Relaxed structures: TiCrRu5Ir

Hydrostatic pressure was applied to TiCrRu5Ir. The atoms and the lattice relaxed at each pressure.

TiCrRu5Ir (Amm2), relaxed in AM05 (VASP):
{"group": "Amm2", "cell": {"a": 3.743, "b": 7.569, "c": 7.547}, "sites": [["Cr", "2a", 0, 0, 0.5083], ["Ir", "2b", 0.5, 0, 0.256], ["Ru", "2b", 0.5, 0, 0.7388], ["Ru", "4d", 0, 0.2475, 0.7491], ["Ru", "4e", 0.5, 0.2408, 0.4992], ["Ti", "2a", 0, 0, 0.0002]]}

TiCrRu5Ir (Amm2), relaxed in r2SCAN+SOC (our DFT code):
{"group": "Amm2", "cell": {"a": 3.77, "b": 7.616, "c": 7.604}, "sites": [["Cr", "2a", 0, 0, 0.5114], ["Ir", "2b", 0.5, 0, 0.2561], ["Ru", "2b", 0.5, 0, 0.7379], ["Ru", "4d", 0, 0.2472, 0.7486], ["Ru", "4e", 0.5, 0.2398, 0.4986], ["Ti", "2a", 0, 0, 0.0002]]}

TiCrRu5Ir (Amm2), relaxed in TM (VASP):
{"group": "Amm2", "cell": {"a": 3.768, "b": 7.61, "c": 7.592}, "sites": [["Cr", "2a", 0, 0, 0.5063], ["Ir", "2b", 0.5, 0, 0.2565], ["Ru", "2b", 0.5, 0, 0.7391], ["Ru", "4d", 0, 0.2481, 0.7495], ["Ru", "4e", 0.5, 0.2408, 0.4993], ["Ti", "2a", 0, 0, 0.0004]]}

TiCrRu5Ir (Amm2), relaxed in optB88-vdW (SIESTA):
{"group": "Amm2", "cell": {"a": 3.802, "b": 7.687, "c": 7.664}, "sites": [["Cr", "2a", 0, 0, 0.5126], ["Ir", "2b", 0.5, 0, 0.2551], ["Ru", "2b", 0.5, 0, 0.7387], ["Ru", "4d", 0, 0.2468, 0.7485], ["Ru", "4e", 0.5, 0.2407, 0.4978], ["Ti", "2a", 0, 0, 0.001]]}

TiCrRu5Ir (Amm2), at 4 GPa, relaxed in r2SCAN (our DFT code):
{"group": "Amm2", "cell": {"a": 3.754, "b": 7.584, "c": 7.565}, "sites": [["Cr", "2a", 0, 0, 0.5097], ["Ir", "2b", 0.5, 0, 0.2558], ["Ru", "2b", 0.5, 0, 0.7386], ["Ru", "4d", 0, 0.2472, 0.749], ["Ru", "4e", 0.5, 0.2404, 0.4988], ["Ti", "2a", 0, 0, 0.0003]]}

TiCrRu5Ir (Amm2), at 4 GPa, relaxed in PBEsol (our DFT code):
{"group": "Amm2", "cell": {"a": 3.737, "b": 7.545, "c": 7.53}, "sites": [["Cr", "2a", 0, 0, 0.5079], ["Ir", "2b", 0.5, 0, 0.256], ["Ru", "2b", 0.5, 0, 0.7393], ["Ru", "4d", 0, 0.2475, 0.7492], ["Ru", "4e", 0.5, 0.2412, 0.4992], ["Ti", "2a", 0, 0, 0]]}

TiCrRu5Ir (Amm2), at 4 GPa, relaxed in r2SCAN+SOC (our DFT code):
{"group": "Amm2", "cell": {"a": 3.755, "b": 7.58, "c": 7.568}, "sites": [["Cr", "2a", 0, 0, 0.5102], ["Ir", "2b", 0.5, 0, 0.256], ["Ru", "2b", 0.5, 0, 0.7385], ["Ru", "4d", 0, 0.2474, 0.7489], ["Ru", "4e", 0.5, 0.2404, 0.4988], ["Ti", "2a", 0, 0, 0]]}

TiCrRu5Ir (Amm2), at 4 GPa, relaxed in TM (VASP):
{"group": "Amm2", "cell": {"a": 3.753, "b": 7.575, "c": 7.559}, "sites": [["Cr", "2a", 0, 0, 0.5057], ["Ir", "2b", 0.5, 0, 0.2563], ["Ru", "2b", 0.5, 0, 0.7397], ["Ru", "4d", 0, 0.2482, 0.7496], ["Ru", "4e", 0.5, 0.2412, 0.4995], ["Ti", "2a", 0, 0, 0.0002]]}

TiCrRu5Ir (Amm2), at 8 GPa, relaxed in r2SCAN (our DFT code):
{"group": "Amm2", "cell": {"a": 3.739, "b": 7.551, "c": 7.532}, "sites": [["Cr", "2a", 0, 0, 0.5088], ["Ir", "2b", 0.5, 0, 0.2557], ["Ru", "2b", 0.5, 0, 0.7391], ["Ru", "4d", 0, 0.2473, 0.7491], ["Ru", "4e", 0.5, 0.2408, 0.499], ["Ti", "2a", 0, 0, 0.0001]]}

TiCrRu5Ir (Amm2), at 8 GPa, relaxed in PBEsol (our DFT code):
{"group": "Amm2", "cell": {"a": 3.723, "b": 7.513, "c": 7.498}, "sites": [["Cr", "2a", 0, 0, 0.5073], ["Ir", "2b", 0.5, 0, 0.2558], ["Ru", "2b", 0.5, 0, 0.7397], ["Ru", "4d", 0, 0.2476, 0.7493], ["Ru", "4e", 0.5, 0.2416, 0.4994], ["Ti", "2a", 0, 0, 0.9998]]}

TiCrRu5Ir (Amm2), at 8 GPa, relaxed in r2SCAN+SOC (our DFT code):
{"group": "Amm2", "cell": {"a": 3.74, "b": 7.547, "c": 7.535}, "sites": [["Cr", "2a", 0, 0, 0.5093], ["Ir", "2b", 0.5, 0, 0.2558], ["Ru", "2b", 0.5, 0, 0.739], ["Ru", "4d", 0, 0.2475, 0.749], ["Ru", "4e", 0.5, 0.2408, 0.499], ["Ti", "2a", 0, 0, 0.9998]]}

TiCrRu5Ir (Amm2), at 8 GPa, relaxed in TM (VASP):
{"group": "Amm2", "cell": {"a": 3.739, "b": 7.543, "c": 7.527}, "sites": [["Cr", "2a", 0, 0, 0.5053], ["Ir", "2b", 0.5, 0, 0.2561], ["Ru", "2b", 0.5, 0, 0.7401], ["Ru", "4d", 0, 0.2483, 0.7497], ["Ru", "4e", 0.5, 0.2416, 0.4996], ["Ti", "2a", 0, 0, 0]]}

TiCrRu5Ir (Amm2), at 12 GPa, relaxed in r2SCAN (our DFT code):
{"group": "Amm2", "cell": {"a": 3.726, "b": 7.52, "c": 7.5}, "sites": [["Cr", "2a", 0, 0, 0.5082], ["Ir", "2b", 0.5, 0, 0.2556], ["Ru", "2b", 0.5, 0, 0.7395], ["Ru", "4d", 0, 0.2474, 0.7492], ["Ru", "4e", 0.5, 0.2413, 0.4992], ["Ti", "2a", 0, 0, 0.9999]]}

TiCrRu5Ir (Amm2), at 12 GPa, relaxed in PBEsol (our DFT code):
{"group": "Amm2", "cell": {"a": 3.71, "b": 7.483, "c": 7.468}, "sites": [["Cr", "2a", 0, 0, 0.5068], ["Ir", "2b", 0.5, 0, 0.2556], ["Ru", "2b", 0.5, 0, 0.7402], ["Ru", "4d", 0, 0.2477, 0.7494], ["Ru", "4e", 0.5, 0.242, 0.4995], ["Ti", "2a", 0, 0, 0.9997]]}

TiCrRu5Ir (Amm2), at 12 GPa, relaxed in r2SCAN+SOC (our DFT code):
{"group": "Amm2", "cell": {"a": 3.727, "b": 7.516, "c": 7.504}, "sites": [["Cr", "2a", 0, 0, 0.5085], ["Ir", "2b", 0.5, 0, 0.2557], ["Ru", "2b", 0.5, 0, 0.7394], ["Ru", "4d", 0, 0.2476, 0.7492], ["Ru", "4e", 0.5, 0.2413, 0.4992], ["Ti", "2a", 0, 0, 0.9996]]}

TiCrRu5Ir (Amm2), at 12 GPa, relaxed in TM (VASP):
{"group": "Amm2", "cell": {"a": 3.725, "b": 7.513, "c": 7.497}, "sites": [["Cr", "2a", 0, 0, 0.505], ["Ir", "2b", 0.5, 0, 0.256], ["Ru", "2b", 0.5, 0, 0.7405], ["Ru", "4d", 0, 0.2483, 0.7497], ["Ru", "4e", 0.5, 0.242, 0.4997], ["Ti", "2a", 0, 0, 0.9999]]}

TiCrRu5Ir (Amm2), at 16 GPa, relaxed in r2SCAN (our DFT code):
{"group": "Amm2", "cell": {"a": 3.713, "b": 7.491, "c": 7.472}, "sites": [["Cr", "2a", 0, 0, 0.5076], ["Ir", "2b", 0.5, 0, 0.2554], ["Ru", "2b", 0.5, 0, 0.7399], ["Ru", "4d", 0, 0.2475, 0.7494], ["Ru", "4e", 0.5, 0.2416, 0.4993], ["Ti", "2a", 0, 0, 0.9997]]}

TiCrRu5Ir (Amm2), at 16 GPa, relaxed in PBEsol (our DFT code):
{"group": "Amm2", "cell": {"a": 3.697, "b": 7.454, "c": 7.44}, "sites": [["Cr", "2a", 0, 0, 0.5065], ["Ir", "2b", 0.5, 0, 0.2555], ["Ru", "2b", 0.5, 0, 0.7405], ["Ru", "4d", 0, 0.2477, 0.7495], ["Ru", "4e", 0.5, 0.2423, 0.4995], ["Ti", "2a", 0, 0, 0.9996]]}

TiCrRu5Ir (Amm2), at 16 GPa, relaxed in AM05 (VASP):
{"group": "Amm2", "cell": {"a": 3.689, "b": 7.446, "c": 7.424}, "sites": [["Cr", "2a", 0, 0, 0.5063], ["Ir", "2b", 0.5, 0, 0.2554], ["Ru", "2b", 0.5, 0, 0.7405], ["Ru", "4d", 0, 0.2477, 0.7495], ["Ru", "4e", 0.5, 0.2423, 0.4996], ["Ti", "2a", 0, 0, 0.9996]]}

TiCrRu5Ir (Amm2), at 16 GPa, relaxed in r2SCAN+SOC (our DFT code):
{"group": "Amm2", "cell": {"a": 3.714, "b": 7.487, "c": 7.475}, "sites": [["Cr", "2a", 0, 0, 0.5079], ["Ir", "2b", 0.5, 0, 0.2556], ["Ru", "2b", 0.5, 0, 0.7398], ["Ru", "4d", 0, 0.2477, 0.7493], ["Ru", "4e", 0.5, 0.2416, 0.4993], ["Ti", "2a", 0, 0, 0.9995]]}

TiCrRu5Ir (Amm2), at 16 GPa, relaxed in TM (VASP):
{"group": "Amm2", "cell": {"a": 3.712, "b": 7.485, "c": 7.469}, "sites": [["Cr", "2a", 0, 0, 0.5047], ["Ir", "2b", 0.5, 0, 0.2558], ["Ru", "2b", 0.5, 0, 0.7408], ["Ru", "4d", 0, 0.2483, 0.7498], ["Ru", "4e", 0.5, 0.2423, 0.4997], ["Ti", "2a", 0, 0, 0.9998]]}

TiCrRu5Ir (Amm2), at 16 GPa, relaxed in HSE06 (our DFT code):
{"group": "Amm2", "cell": {"a": 3.684, "b": 7.471, "c": 7.435}, "sites": [["Cr", "2a", 0, 0, 0.51], ["Ir", "2b", 0.5, 0, 0.2563], ["Ru", "2b", 0.5, 0, 0.738], ["Ru", "4d", 0, 0.2467, 0.7492], ["Ru", "4e", 0.5, 0.2405, 0.4987], ["Ti", "2a", 0, 0, 0]]}

TiCrRu5Ir (Amm2), at 16 GPa, relaxed in optB88-vdW (SIESTA):
{"group": "Amm2", "cell": {"a": 3.742, "b": 7.55, "c": 7.527}, "sites": [["Cr", "2a", 0, 0, 0.5082], ["Ir", "2b", 0.5, 0, 0.2549], ["Ru", "2b", 0.5, 0, 0.7404], ["Ru", "4d", 0, 0.2472, 0.7493], ["Ru", "4e", 0.5, 0.2423, 0.4989], ["Ti", "2a", 0, 0, 0.0001]]}
